Cu3HgAl8 (Pm-3m)

Cu3HgAl8 was modelled from AuAl2 (Fm-3m) by replacing Au by Hg, then replacing 75% of the Hg by Cu in an ordered pattern.

The DFT code relaxed the cell in r2SCAN, with the DFT code's soft PAW datasets, plane waves to 500 eV, Gaussian smearing of 0.1 eV. A copy was also relaxed with the hybrid HSE06 and PBEsol.

Computing times, on virtual CPUs of a shared AMD EPYC server
Method | k-points | One run
r2SCAN | 6×6×6 | 38 s on 1 CPU
PBEsol | 6×6×6 | 41 s on 1 CPU
HSE06 | 6×6×6 | 2 min on 6 CPUs
One run is the wall time to compute the 12-atom cell from scratch, at fixed geometry with those k-points, plus any analysis of its bands, orbitals and charges, which differs between methods.

HSE06 tends to make a metal's bands too wide and its moments too large, so a GGA is often nearer to measurement. The density of states is a broadened average over interpolated bands, and can be 20% or more from the value at the Fermi level itself.

data_Cu3HgAl8
_symmetry_space_group_name_H-M 'Pm-3m'
_symmetry_Int_Tables_number 221
_cell_length_a 5.855
_cell_length_b 5.855
_cell_length_c 5.855
_cell_angle_alpha 90
_cell_angle_beta 90
_cell_angle_gamma 90
loop_
_atom_site_label
_atom_site_fract_x
_atom_site_fract_y
_atom_site_fract_z
Al1 0.2383 0.2383 0.2383
Cu1 0 0 0.5
Hg1 0.5 0.5 0.5

Property | Method and value
Formation energy (eV/atom) | r2SCAN gives −0.132, HSE06 gives −0.098, PBEsol gives −0.119
Volume per atom (Å³) | r2SCAN gives 16.73, HSE06 gives 16.93, PBEsol gives 16.67
Bulk modulus (GPa) | HSE06 gives 92, PBEsol gives 97
Density of states within 0.4 eV of E_F (states/eV per atom) | r2SCAN gives 0.27, HSE06 gives 0.25, PBEsol gives 0.29
Shear modulus (GPa) | HSE06 gives 37, PBEsol gives 42
Debye temperature from elasticity (K) | HSE06 gives 356, PBEsol gives 376

It has no band gap in r2SCAN, and the states at the Fermi level are mainly Al p. It has none in HSE06 either. With 7×7×7 k-points in place of 6×6×6, r2SCAN gives a density of states within 0.4 eV of E_F of 0.22 states/eV per atom.

At 0 K, r2SCAN finds no imaginary vibration at the zone centre.